Relaxed structures: Ba2SnGe

Films of Ba2SnGe with (010) faces were cut to different thicknesses. Each has the bulk's composition, and bare surfaces. Indices refer to the conventional cell of the ordered crystal (Amm2). The in-plane lattice was held at the bulk's, and all atoms relaxed.

Ba2SnGe (Amm2), relaxed in PBEsol (VASP):
{"group": "Amm2", "cell": {"a": 4.433, "b": 5.151, "c": 12.222}, "sites": [["Ba", "2a", 0, 0, 0.0005], ["Ba", "2b", 0.5, 0, 0.7247], ["Ge", "2b", 0.5, 0, 0.4366], ["Sn", "2a", 0, 0, 0.2982]]}

Ba2SnGe (Amm2), relaxed in LDA (SIESTA):
{"group": "Amm2", "cell": {"a": 4.394, "b": 5.094, "c": 12.117}, "sites": [["Ba", "2a", 0, 0, 0.0011], ["Ba", "2b", 0.5, 0, 0.7235], ["Ge", "2b", 0.5, 0, 0.4381], ["Sn", "2a", 0, 0, 0.2972]]}

The (010) surface of Ba2SnGe (Amm2), 5.2 Å film, relaxed in r2SCAN (VASP):
8
Lattice="12.3327 0 0 0 4.5108 0 0 0 15.5768" pbc="T T F"
Ba 6.923 0 5.605
Ba 1.592 2.255 6.617
Ge 5.059 2.255 6.73
Sn 10.598 0 7.273
Sn 4.431 0 8.304
Ge 11.225 2.255 8.847
Ba 7.758 2.255 8.96
Ba 0.757 0 9.972

The (010) surface of Ba2SnGe (Amm2), 5.2 Å film, relaxed in PBEsol (VASP):
8
Lattice="12.2223 0 0 0 4.4332 0 0 0 15.5768" pbc="T T F"
Ba 6.883 0 5.681
Ba 1.601 2.217 6.611
Ge 5.025 2.217 6.778
Sn 10.446 0 7.264
Sn 4.335 0 8.313
Ge 11.136 2.217 8.799
Ba 7.712 2.217 8.966
Ba 0.772 0 9.896

The (010) surface of Ba2SnGe (Amm2), 5.2 Å film, relaxed in LDA (SIESTA):
8
Lattice="12.116 0 0 0 4.3939 0 0 0 15.5768" pbc="T T F"
Ba 6.881 0 5.759
Ba 1.533 2.197 6.642
Ge 4.935 2.197 6.705
Sn 10.398 0 7.246
Sn 4.34 0 8.33
Ba 7.591 2.197 8.934
Ge 10.993 2.197 8.872
Ba 0.823 0 9.818

The (010) surface of Ba2SnGe (Amm2), 7.7 Å film, relaxed in r2SCAN (VASP):
12
Lattice="12.3327 0 0 0 4.5108 0 0 0 18.1537" pbc="T T F"
Sn 9.976 0 6.33
Ba 2.554 2.255 6.475
Ba 6.319 0 6.595
Ge 11.476 2.255 6.81
Ba 0.055 0 9.077
Sn 3.671 0 9.077
Ge 5.376 2.255 9.077
Ba 8.929 2.255 9.077
Ge 11.476 2.255 11.343
Ba 6.319 0 11.559
Ba 2.554 2.255 11.678
Sn 9.976 0 11.823

The (010) surface of Ba2SnGe (Amm2), 7.7 Å film, relaxed in PBEsol (VASP):
12
Lattice="12.2223 0 0 0 4.4332 0 0 0 18.1537" pbc="T T F"
Sn 9.869 0 6.386
Ba 2.548 2.217 6.558
Ba 6.257 0 6.663
Ge 11.378 2.217 6.861
Ba 0.078 0 9.077
Sn 3.623 0 9.077
Ge 5.346 2.217 9.077
Ba 8.826 2.217 9.077
Ge 11.378 2.217 11.293
Ba 6.257 0 11.491
Ba 2.548 2.217 11.596
Sn 9.869 0 11.767

The (010) surface of Ba2SnGe (Amm2), 7.7 Å film, relaxed in LDA (SIESTA):
12
Lattice="12.116 0 0 0 4.3939 0 0 0 18.1537" pbc="T T F"
Sn 9.758 0 6.384
Ba 2.514 2.197 6.633
Ba 6.232 0 6.766
Ge 11.298 2.197 6.819
Ba 0.036 0 9.077
Sn 3.538 0 9.077
Ge 5.336 2.197 9.077
Ba 8.783 2.197 9.077
Ge 11.298 2.197 11.335
Ba 6.232 0 11.387
Ba 2.514 2.197 11.521
Sn 9.758 0 11.77

The (010) surface of Ba2SnGe (Amm2), 10.3 Å film, relaxed in r2SCAN (VASP):
16
Lattice="12.3327 0 0 0 4.5108 0 0 0 20.7305" pbc="T T F"
Ba 2.394 2.255 6.219
Ba 6.417 0 6.344
Sn 10.06 0 6.66
Ge 11.53 2.255 7.249
Sn 3.637 0 8.645
Ge 5.33 2.255 8.563
Ba 8.946 2.255 9.373
Ba 0.029 0 9.469
Ba 6.195 0 11.262
Ba 2.78 2.255 11.357
Sn 9.804 0 12.085
Ge 11.496 2.255 12.168
Ge 5.363 2.255 13.481
Sn 3.894 0 14.07
Ba 0.25 0 14.386
Ba 8.56 2.255 14.511

The (010) surface of Ba2SnGe (Amm2), 10.3 Å film, relaxed in PBEsol (VASP):
16
Lattice="12.2223 0 0 0 4.4332 0 0 0 20.7305" pbc="T T F"
Ba 2.412 2.217 6.339
Ba 6.343 0 6.451
Sn 9.957 0 6.74
Ge 11.439 2.217 7.286
Ge 5.29 2.217 8.612
Sn 3.589 0 8.721
Ba 8.823 2.217 9.363
Ba 0.057 0 9.484
Ba 6.169 0 11.247
Ba 2.712 2.217 11.368
Sn 9.7 0 12.01
Ge 11.401 2.217 12.118
Ge 5.328 2.217 13.444
Sn 3.846 0 13.99
Ba 0.232 0 14.279
Ba 8.523 2.217 14.391

The (010) surface of Ba2SnGe (Amm2), 10.3 Å film, relaxed in LDA (SIESTA):
16
Lattice="12.116 0 0 0 4.3939 0 0 0 20.7305" pbc="T T F"
Ba 2.406 2.197 6.456
Ba 6.308 0 6.566
Sn 9.838 0 6.722
Ge 11.342 2.197 7.241
Ge 5.273 2.197 8.68
Sn 3.541 0 8.787
Ba 8.732 2.197 9.341
Ba 0.055 0 9.453
Ba 6.113 0 11.278
Ba 2.674 2.197 11.39
Sn 9.599 0 11.944
Ge 11.331 2.197 12.051
Ge 5.284 2.197 13.49
Sn 3.78 0 14.008
Ba 0.25 0 14.165
Ba 8.464 2.197 14.274
